Relaxed structures: AgNiPdSn

In AgNiPdSn, every Ag atom was replaced by In or Au. Each began in the structure of AgNiPdSn, and the atoms and the lattice relaxed within its symmetry.

AgNiPdSn (P3m1), unstable to distortion according to a learned potential, relaxed in PBEsol (GPAW):
{"group": "P3m1", "cell": {"a": 3.022, "c": 8.293}, "sites": [["Ag", "1a", 0, 0, 0.7407], ["Ni", "1a", 0, 0, 0.252], ["Pd", "1b", "1/3", "2/3", 0.4785], ["Sn", "1b", "1/3", "2/3", 0.0288]]}

AgNiPdSn (P3m1), unstable to distortion according to a learned potential, relaxed in PBE (VASP):
{"group": "P3m1", "cell": {"a": 3.098, "c": 8.385}, "sites": [["Ag", "1a", 0, 0, 0.7397], ["Ni", "1a", 0, 0, 0.2519], ["Pd", "1b", "1/3", "2/3", 0.4772], ["Sn", "1b", "1/3", "2/3", 0.0313]]}

AgNiPdSn (P3m1), unstable to distortion according to a learned potential, relaxed in revPBE (SIESTA):
{"group": "P3m1", "cell": {"a": 3.097, "c": 8.639}, "sites": [["Ag", "1a", 0, 0, 0.7374], ["Ni", "1a", 0, 0, 0.2547], ["Pd", "1b", "1/3", "2/3", 0.4764], ["Sn", "1b", "1/3", "2/3", 0.0315]]}

InNiPdSn (P3m1), unstable to distortion according to a learned potential, relaxed in PBE (VASP):
{"group": "P3m1", "cell": {"a": 3.816, "c": 6.59}, "sites": [["In", "1a", 0, 0, 0.7103], ["Ni", "1a", 0, 0, 0.2547], ["Pd", "1b", "1/3", "2/3", 0.4754], ["Sn", "1b", "1/3", "2/3", 0.0597]]}

InNiPdSn (P3m1), unstable to distortion according to a learned potential, relaxed in revPBE (SIESTA):
{"group": "P3m1", "cell": {"a": 3.847, "c": 6.695}, "sites": [["In", "1a", 0, 0, 0.711], ["Ni", "1a", 0, 0, 0.2569], ["Pd", "1b", "1/3", "2/3", 0.4745], ["Sn", "1b", "1/3", "2/3", 0.0576]]}

AuNiPdSn (P3m1), unstable to distortion according to a learned potential, relaxed in PBEsol (GPAW):
{"group": "P3m1", "cell": {"a": 3.101, "c": 7.979}, "sites": [["Au", "1a", 0, 0, 0.7444], ["Ni", "1a", 0, 0, 0.2502], ["Pd", "1b", "1/3", "2/3", 0.4777], ["Sn", "1b", "1/3", "2/3", 0.0276]]}

AuNiPdSn (P3m1), unstable to distortion according to a learned potential, relaxed in revPBE (SIESTA):
{"group": "P3m1", "cell": {"a": 3.141, "c": 8.382}, "sites": [["Au", "1a", 0, 0, 0.7419], ["Ni", "1a", 0, 0, 0.2526], ["Pd", "1b", "1/3", "2/3", 0.4772], ["Sn", "1b", "1/3", "2/3", 0.0283]]}

InNiPdSn (P3m1), held on the lattice of AgNiPdSn, relaxed in PBEsol (GPAW):
{"group": "P3m1", "cell": {"a": 3.022, "c": 8.292}, "sites": [["In", "1a", 0, 0, 0.7241], ["Ni", "1a", 0, 0, 0.2561], ["Pd", "1b", "1/3", "2/3", 0.4796], ["Sn", "1b", "1/3", "2/3", 0.0402]]}

InNiPdSn (P3m1), held on the lattice of AgNiPdSn, relaxed in PBE (VASP):
{"group": "P3m1", "cell": {"a": 3.098, "c": 8.385}, "sites": [["In", "1a", 0, 0, 0.7227], ["Ni", "1a", 0, 0, 0.2564], ["Pd", "1b", "1/3", "2/3", 0.4785], ["Sn", "1b", "1/3", "2/3", 0.0424]]}

InNiPdSn (P3m1), held on the lattice of AgNiPdSn, relaxed in revPBE (SIESTA):
{"group": "P3m1", "cell": {"a": 3.097, "c": 8.64}, "sites": [["In", "1a", 0, 0, 0.7222], ["Ni", "1a", 0, 0, 0.258], ["Pd", "1b", "1/3", "2/3", 0.478], ["Sn", "1b", "1/3", "2/3", 0.0418]]}
